Computed properties of YZrSnC (P-3m1)

YZrSnC was built from ScZrSnC (P-3m1) by replacing Sc by Y.

Structure relaxed by r2SCAN in a DFT program. Relaxed separately: the hybrid HSE06 and PBEsol.

Computing times, on virtual CPUs of a shared AMD EPYC server
Method | k-points | One run
r2SCAN | 12×12×3 | 50 s on 1 CPU
PBEsol | 12×12×3 | 28 s on 1 CPU
r2SCAN+SOC | 12×12×3 | 52 s on 2 CPUs
HSE06 | 10×10×3 | 48 s on 6 CPUs
HSEsol | 10×10×3 | 36 s on 6 CPUs
One run is the wall time to compute the 8-atom cell from scratch, at fixed geometry with those k-points, plus any analysis of its bands, orbitals and charges, which differs between methods.

In a related crystal, the resistivity from phonons at 300 K (mean over directions) still moved with denser meshes of phonons and over the Fermi surface. The formation energy's elemental references include diamond-cubic C. The resistivity is only the part that phonons cause in a perfect, ordered crystal, by the Boltzmann equation with harmonic phonons and no thermal expansion. In tests, half of 74 compounds measured 1.1 to 2 times r2SCAN's value, or 1.2 to 2.1 times PBEsol's, in part from their defects. A quarter measured more, carbides often several times as much, and a few about a third less than was computed. The mean over directions is the inverse of the mean conductivity, and is near a polycrystal's value. HSE06 tends to make a metal's bands too wide and its moments too large, so a GGA is often nearer to measurement.

The crystal is trigonal (P-3m1). Its primitive cell in extended XYZ format, in Å:
8
Lattice="3.4972 0 0 -1.7486 3.0287 0 0 0 15.172" pbc="T T T"
C 0 0 0
C 0 0 7.586
Y 0 2.019 1.356
Y 1.749 1.01 13.816
Zr 0 2.019 6.367
Zr 1.749 1.01 8.805
Sn 0 2.019 11.179
Sn 1.749 1.01 3.993

Property | Method and value
Formation energy (eV/atom) | r2SCAN gives −0.783, HSE06 gives −0.769, PBEsol gives −0.728
Volume per atom (Å³) | r2SCAN gives 20.09, HSE06 gives 19.90, PBEsol gives 19.50
Resistivity from phonons at 300 K (mean over directions), in μΩ cm | r2SCAN gives 46.0, PBEsol gives 33.8
Bulk modulus (GPa) | HSE06 gives 108, PBEsol gives 107

It has no band gap in r2SCAN, and the states at the Fermi level are mainly Y d and Zr d. It has none in HSE06 or HSEsol either.

At 0 K, r2SCAN finds no imaginary vibration in a supercell of 256 atoms.